Relaxed structures: Ga2Al3PAs4

In Ga2Al3PAs4, a fraction x of the As atoms was replaced by Sb. Every composition used one cell of 20 atoms with 8 of these sites, and the atoms and the lattice relaxed.

Ga2Al3PAs4 (Imm2), relaxed in HSE06 (VASP):
{"group": "Imm2", "cell": {"a": 3.981, "b": 3.981, "c": 28.161}, "sites": [["Al", "2a", 0, 0, 0.4014], ["Al", "2a", 0, 0, 0.5973], ["Al", "2a", 0, 0, 0.7999], ["As", "2b", 0, 0.5, 0.1477], ["As", "2b", 0, 0.5, 0.3507], ["As", "2b", 0, 0.5, 0.7494], ["As", "2b", 0, 0.5, 0.9519], ["Ga", "2a", 0, 0, 0.0028], ["Ga", "2a", 0, 0, 0.1985], ["P", "2b", 0, 0.5, 0.5503]]}

Ga4Al6P2Sb3As5 (C2), relaxed in PBEsol (VASP) (doubtful: it relaxed to a cell whose proportions differ from the given one's by over 8%):
{"group": "C2", "cell": {"a": 5.774, "b": 28.806, "c": 5.776, "beta": 90.0}, "sites": [["Al", "4c", 0.2331, 0.0466, 0.2608], ["Al", "4c", 0.2365, 0.3457, 0.7616], ["Al", "4c", 0.2488, 0.6517, 0.2736], ["As", "2a", 0, 0.3978, 0], ["As", "2a", 0, 0.9976, 0], ["As", "2b", 0, 0.0996, 0.5], ["As", "2b", 0, 0.499, 0.5], ["As", "2b", 0, 0.704, 0.5], ["Ga", "4c", 0.2357, 0.756, 0.7419], ["Ga", "4c", 0.2368, 0.4497, 0.239], ["P", "2a", 0, 0.8018, 0], ["P", "2b", 0, 0.3004, 0.5], ["Sb", "2a", 0, 0.204, 0], ["Sb", "2a", 0, 0.5986, 0], ["Sb", "2b", 0, 0.898, 0.5]]}

Ga4Al6P2Sb3As5 (C2), relaxed in r2SCAN (VASP):
{"group": "C2", "cell": {"a": 5.78, "b": 28.845, "c": 5.783, "beta": 90.04}, "sites": [["Al", "4c", 0.2334, 0.0467, 0.2608], ["Al", "4c", 0.2368, 0.3458, 0.7616], ["Al", "4c", 0.249, 0.6515, 0.2739], ["As", "2a", 0, 0.3978, 0], ["As", "2a", 0, 0.9979, 0], ["As", "2b", 0, 0.0995, 0.5], ["As", "2b", 0, 0.4992, 0.5], ["As", "2b", 0, 0.7037, 0.5], ["Ga", "4c", 0.2361, 0.7557, 0.742], ["Ga", "4c", 0.2366, 0.4498, 0.2388], ["P", "2a", 0, 0.8018, 0], ["P", "2b", 0, 0.3006, 0.5], ["Sb", "2a", 0, 0.2037, 0], ["Sb", "2a", 0, 0.5987, 0], ["Sb", "2b", 0, 0.8981, 0.5]]}

Ga2Al3PSb2As2 (C2), relaxed in PBEsol (VASP) (doubtful: it relaxed to a cell whose proportions differ from the given one's by over 8%):
{"group": "C2", "cell": {"a": 5.822, "b": 28.999, "c": 5.823, "beta": 90.0}, "sites": [["Al", "4c", 0.2183, 0.9504, 0.751], ["Al", "4c", 0.2352, 0.6558, 0.2423], ["Al", "4c", 0.2446, 0.3468, 0.7234], ["As", "2a", 0, 0.0031, 0], ["As", "2a", 0, 0.6048, 0], ["As", "2b", 0, 0.2944, 0.5], ["As", "2b", 0, 0.8978, 0.5], ["Ga", "4c", 0.2367, 0.244, 0.2554], ["Ga", "4c", 0.2446, 0.5532, 0.772], ["P", "2a", 0, 0.1983, 0], ["P", "2b", 0, 0.7008, 0.5], ["Sb", "2a", 0, 0.3995, 0], ["Sb", "2a", 0, 0.7962, 0], ["Sb", "2b", 0, 0.1037, 0.5], ["Sb", "2b", 0, 0.5007, 0.5]]}

Ga2Al3PSb2As2 (C2), relaxed in r2SCAN (VASP):
{"group": "C2", "cell": {"a": 5.83, "b": 29.048, "c": 5.832, "beta": 90.03}, "sites": [["Al", "4c", 0.2192, 0.5497, 0.7493], ["Al", "4c", 0.2352, 0.8444, 0.2582], ["Al", "4c", 0.2453, 0.153, 0.7765], ["As", "2a", 0, 0.2051, 0], ["As", "2a", 0, 0.602, 0], ["As", "2b", 0, 0.4974, 0.5], ["As", "2b", 0, 0.8952, 0.5], ["Ga", "4c", 0.2369, 0.2557, 0.2441], ["Ga", "4c", 0.2453, 0.9469, 0.7278], ["P", "2a", 0, 0.7994, 0], ["P", "2b", 0, 0.3017, 0.5], ["Sb", "2a", 0, 0.3962, 0], ["Sb", "2a", 0, 0.9992, 0], ["Sb", "2b", 0, 0.1006, 0.5], ["Sb", "2b", 0, 0.7036, 0.5]]}

Ga2Al3PSb3As (C2), relaxed in PBEsol (VASP) (doubtful: it relaxed to a cell whose proportions differ from the given one's by over 8%):
{"group": "C2", "cell": {"a": 5.915, "b": 29.523, "c": 5.912, "beta": 90.0}, "sites": [["Al", "4c", 0.2272, 0.9505, 0.7511], ["Al", "4c", 0.24, 0.8501, 0.2676], ["Al", "4c", 0.2473, 0.6573, 0.2572], ["As", "2a", 0, 0.0003, 0], ["As", "2b", 0, 0.9007, 0.5], ["Ga", "4c", 0.2424, 0.0501, 0.2349], ["Ga", "4c", 0.2467, 0.2427, 0.2423], ["P", "2a", 0, 0.1978, 0], ["P", "2b", 0, 0.7012, 0.5], ["Sb", "2a", 0, 0.3997, 0], ["Sb", "2a", 0, 0.6042, 0], ["Sb", "2a", 0, 0.797, 0], ["Sb", "2b", 0, 0.1021, 0.5], ["Sb", "2b", 0, 0.295, 0.5], ["Sb", "2b", 0, 0.5005, 0.5]]}

Ga2Al3PSb3As (C2), relaxed in r2SCAN (VASP):
{"group": "C2", "cell": {"a": 5.926, "b": 29.597, "c": 5.923, "beta": 90.05}, "sites": [["Al", "4c", 0.2271, 0.5496, 0.7492], ["Al", "4c", 0.2398, 0.6497, 0.2329], ["Al", "4c", 0.2472, 0.8429, 0.2436], ["As", "2a", 0, 0.5993, 0], ["As", "2b", 0, 0.5, 0.5], ["Ga", "4c", 0.242, 0.45, 0.2647], ["Ga", "4c", 0.2467, 0.257, 0.2572], ["P", "2a", 0, 0.7991, 0], ["P", "2b", 0, 0.3021, 0.5], ["Sb", "2a", 0, 0.2046, 0], ["Sb", "2a", 0, 0.3978, 0], ["Sb", "2a", 0, 0.9997, 0], ["Sb", "2b", 0, 0.1001, 0.5], ["Sb", "2b", 0, 0.7028, 0.5], ["Sb", "2b", 0, 0.896, 0.5]]}

Ga2Al3PSb4 (C2), relaxed in HSE06 (VASP):
{"group": "C2", "cell": {"a": 6.015, "b": 30.103, "c": 4.252, "beta": 134.97}, "sites": [["Al", "2a", 0, 0.4045, 0], ["Al", "2a", 0, 0.5917, 0], ["Al", "2a", 0, 0.7996, 0], ["Ga", "2a", 0, 0.0084, 0], ["Ga", "2a", 0, 0.1954, 0], ["P", "2b", 0, 0.5507, 0.5], ["Sb", "2b", 0, 0.1438, 0.5], ["Sb", "2b", 0, 0.352, 0.5], ["Sb", "2b", 0, 0.7473, 0.5], ["Sb", "2b", 0, 0.9566, 0.5]]}

Ga2Al3PSb4 (C2), relaxed in PBEsol (VASP) (doubtful: it relaxed to a cell whose proportions differ from the given one's by over 8%):
{"group": "C2", "cell": {"a": 6.011, "b": 30.017, "c": 4.249, "beta": 134.98}, "sites": [["Al", "2a", 0, 0.4048, 0], ["Al", "2a", 0, 0.5914, 0], ["Al", "2a", 0, 0.7994, 0], ["Ga", "2a", 0, 0.0088, 0], ["Ga", "2a", 0, 0.1951, 0], ["P", "2b", 0, 0.5507, 0.5], ["Sb", "2b", 0, 0.1437, 0.5], ["Sb", "2b", 0, 0.3521, 0.5], ["Sb", "2b", 0, 0.7468, 0.5], ["Sb", "2b", 0, 0.9572, 0.5]]}

Ga2Al3PSb4 (C2), relaxed in r2SCAN (VASP):
{"group": "C2", "cell": {"a": 6.025, "b": 30.11, "c": 4.258, "beta": 134.95}, "sites": [["Al", "2b", 0, 0.4046, 0.5], ["Al", "2b", 0, 0.5916, 0.5], ["Al", "2b", 0, 0.7994, 0.5], ["Ga", "2b", 0, 0.0086, 0.5], ["Ga", "2b", 0, 0.1953, 0.5], ["P", "2a", 0, 0.5508, 0], ["Sb", "2a", 0, 0.1437, 0], ["Sb", "2a", 0, 0.352, 0], ["Sb", "2a", 0, 0.747, 0], ["Sb", "2a", 0, 0.9569, 0]]}
